Relaxed structures: PdAl

Biaxial strain was applied to PdAl in the (110) plane. Positive strain is tensile. The atoms and the rest of the lattice relaxed, so that the only stress is the imposed one.

PdAl (Pm-3m), -1% biaxial strain in the (110) plane, relaxed in PBE (VASP):
{"group": "Cmmm", "cell": {"a": 4.307, "b": 4.39, "c": 3.046}, "sites": [["Al", "2a", 0, 0, 0], ["Pd", "2c", 0, 0.5, 0.5]]}

PdAl (Pm-3m), -0.5% biaxial strain in the (110) plane, relaxed in PBE (VASP):
{"group": "Cmmm", "cell": {"a": 4.329, "b": 4.37, "c": 3.061}, "sites": [["Al", "2a", 0, 0, 0], ["Pd", "2c", 0, 0.5, 0.5]]}

PdAl (Pm-3m), +0.5% biaxial strain in the (110) plane, relaxed in PBE (VASP):
{"group": "Cmmm", "cell": {"a": 4.331, "b": 4.373, "c": 3.092}, "sites": [["Al", "2a", 0, 0, 0], ["Pd", "2c", 0, 0.5, 0.5]]}

PdAl (Pm-3m), +1% biaxial strain in the (110) plane, relaxed in PBE (VASP):
{"group": "Cmmm", "cell": {"a": 4.311, "b": 4.394, "c": 3.107}, "sites": [["Al", "2a", 0, 0, 0], ["Pd", "2c", 0, 0.5, 0.5]]}

PdAl (Pm-3m), +1% biaxial strain in the (110) plane, other dimensions held, relaxed in PBE (VASP):
{"group": "Cmmm", "cell": {"a": 4.351, "b": 4.394, "c": 3.107}, "sites": [["Al", "2a", 0, 0, 0], ["Pd", "2c", 0, 0.5, 0.5]]}
